Relaxed structures: Y4Zn3Ga

A uniaxial stress strained Y4Zn3Ga along [1-100]. Positive strain is tensile. Indices refer to the conventional cell of the ordered crystal (R-3m). On the cubic axes of the simpler crystal in which Zn and Ga aren't told apart, [1-100] is of the type <211>. The atoms and the rest of the lattice relaxed, so that the only stress is the imposed one.

Y4Zn3Ga (R-3m), +1.2% uniaxial strain along [1-100], relaxed in r2SCAN (VASP):
{"group": "C2/m", "cell": {"a": 8.832, "b": 5.02, "c": 8.757, "beta": 109.93}, "sites": [["Ga", "2d", 0, 0.5, 0.5], ["Y", "4i", 0.1249, 0.5, 0.8749], ["Y", "4i", 0.125, 0, 0.3748], ["Zn", "2a", 0, 0, 0], ["Zn", "4i", 0.2476, 0.5, 0.2429]]}

Y4Zn3Ga (R-3m), +1.2% uniaxial strain along [1-100], relaxed in PBEsol (VASP):
{"group": "C2/m", "cell": {"a": 8.727, "b": 4.959, "c": 8.651, "beta": 109.99}, "sites": [["Ga", "2d", 0, 0.5, 0.5], ["Y", "4i", 0.1249, 0.5, 0.8751], ["Y", "4i", 0.125, 0, 0.3747], ["Zn", "2a", 0, 0, 0], ["Zn", "4i", 0.2484, 0.5, 0.2449]]}

Y4Zn3Ga (R-3m), +2.4% uniaxial strain along [1-100], relaxed in r2SCAN (VASP):
{"group": "C2/m", "cell": {"a": 8.937, "b": 5.002, "c": 8.768, "beta": 110.41}, "sites": [["Ga", "2d", 0, 0.5, 0.5], ["Y", "4i", 0.1249, 0, 0.3749], ["Y", "4i", 0.1249, 0.5, 0.8748], ["Zn", "2a", 0, 0, 0], ["Zn", "4i", 0.247, 0.5, 0.2429]]}

Y4Zn3Ga (R-3m), +2.4% uniaxial strain along [1-100], relaxed in PBEsol (VASP):
{"group": "C2/m", "cell": {"a": 8.831, "b": 4.937, "c": 8.666, "beta": 110.54}, "sites": [["Ga", "2d", 0, 0.5, 0.5], ["Y", "4i", 0.1248, 0.5, 0.8751], ["Y", "4i", 0.1251, 0, 0.3748], ["Zn", "2a", 0, 0, 0], ["Zn", "4i", 0.2487, 0.5, 0.2451]]}

Y4Zn3Ga (R-3m), +3.6% uniaxial strain along [1-100], relaxed in r2SCAN (VASP):
{"group": "C2/m", "cell": {"a": 9.042, "b": 4.983, "c": 8.779, "beta": 110.85}, "sites": [["Ga", "2d", 0, 0.5, 0.5], ["Y", "4i", 0.1249, 0, 0.375], ["Y", "4i", 0.1249, 0.5, 0.8747], ["Zn", "2a", 0, 0, 0], ["Zn", "4i", 0.2469, 0.5, 0.243]]}

Y4Zn3Ga (R-3m), +3.6% uniaxial strain along [1-100], relaxed in PBEsol (VASP):
{"group": "C2/m", "cell": {"a": 8.934, "b": 4.915, "c": 8.683, "beta": 111.08}, "sites": [["Ga", "2d", 0, 0.5, 0.5], ["Y", "4i", 0.1247, 0.5, 0.875], ["Y", "4i", 0.1252, 0, 0.3748], ["Zn", "2a", 0, 0, 0], ["Zn", "4i", 0.2491, 0.5, 0.2453]]}

Y4Zn3Ga (R-3m), +3.6% uniaxial strain along [1-100], other dimensions held, relaxed in r2SCAN (VASP):
{"group": "C2/m", "cell": {"a": 9.042, "b": 5.039, "c": 8.782, "beta": 110.07}, "sites": [["Ga", "2d", 0, 0.5, 0.5], ["Y", "4i", 0.1249, 0.5, 0.8747], ["Y", "4i", 0.1249, 0, 0.375], ["Zn", "2a", 0, 0, 0], ["Zn", "4i", 0.2469, 0.5, 0.2429]]}

Y4Zn3Ga (R-3m), +3.6% uniaxial strain along [1-100], other dimensions held, relaxed in PBEsol (VASP):
{"group": "C2/m", "cell": {"a": 8.934, "b": 4.979, "c": 8.674, "beta": 110.08}, "sites": [["Ga", "2d", 0, 0.5, 0.5], ["Y", "4i", 0.1248, 0.5, 0.8749], ["Y", "4i", 0.1251, 0, 0.375], ["Zn", "2a", 0, 0, 0], ["Zn", "4i", 0.2481, 0.5, 0.2448]]}
